Trigonal Pb2SnZr3O9 from first principles

Pb2SnZr3O9 was built from Pb2SnTi3O9 (P-3m1; itself made from PbTiO3 by substitution) by replacing Ti by Zr.

Method
Structure relaxed by r2SCAN in our DFT code. Also run on that structure: the hybrid HSEsol (our DFT code). Relaxed separately: PBEsol (our DFT code).

Computing times, on virtual CPUs of a shared Intel Xeon (Granite Rapids) server
Method | k-points | One run
r2SCAN (our DFT code) | 7×7×5 | 2.8 min on 1 CPU
r2SCAN (VASP) | 7×7×5 | not given
PBEsol (our DFT code) | 7×7×5 | 2 min on 1 CPU
r2SCAN+rVV10 (our DFT code) | 7×7×5 | 93 s on 1 CPU
HSEsol (our DFT code) | 4×4×3 | 92 s on 4 CPUs
One run is the wall time to compute the 15-atom cell from scratch, at fixed geometry with those k-points, plus any analysis of its bands, orbitals and charges, which differs between methods.

A machine-learned potential finds that this structure, once disturbed, distorts and gains at least 78 meV per atom. The HSEsol k-mesh misses a band edge, which was reached by a step of 0.33 eV along the r2SCAN bands. Spin-orbit coupling is left out of the properties listed below, though the crystal holds Pb.

Properties
Band gap (eV): r2SCAN gives 2.64, HSEsol gives 3.18, PBEsol gives 2.16
Formation energy (eV/atom): r2SCAN gives −2.599, PBEsol gives −2.449
Volume per atom (Å³): r2SCAN gives 14.49, PBEsol gives 14.28
Harmonic-mean electron mass (m_e): r2SCAN gives 0.321, PBEsol gives 0.292

In r2SCAN the gap is direct; the valence edge is mainly O p; the conduction edge is mainly Pb p and Sn p.

Stability
At 0 K, PBEsol finds it unstable, with imaginary vibration at the zone centre (down to 150i cm⁻¹).

Structure
data_Pb2SnZr3O9
_symmetry_space_group_name_H-M 'P-3m1'
_symmetry_Int_Tables_number 164
_cell_length_a 5.889
_cell_length_b 5.889
_cell_length_c 7.238
_cell_angle_alpha 90
_cell_angle_beta 90
_cell_angle_gamma 120
loop_
_atom_site_label
_atom_site_fract_x
_atom_site_fract_y
_atom_site_fract_z
O1 0.3233 0.1617 0.1758
O2 0 0.5 0.5
Zr1 0.6667 0.3333 0.3149
Zr2 0 0 0
Sn1 0 0 0.5
Pb1 0.3333 0.6667 0.2252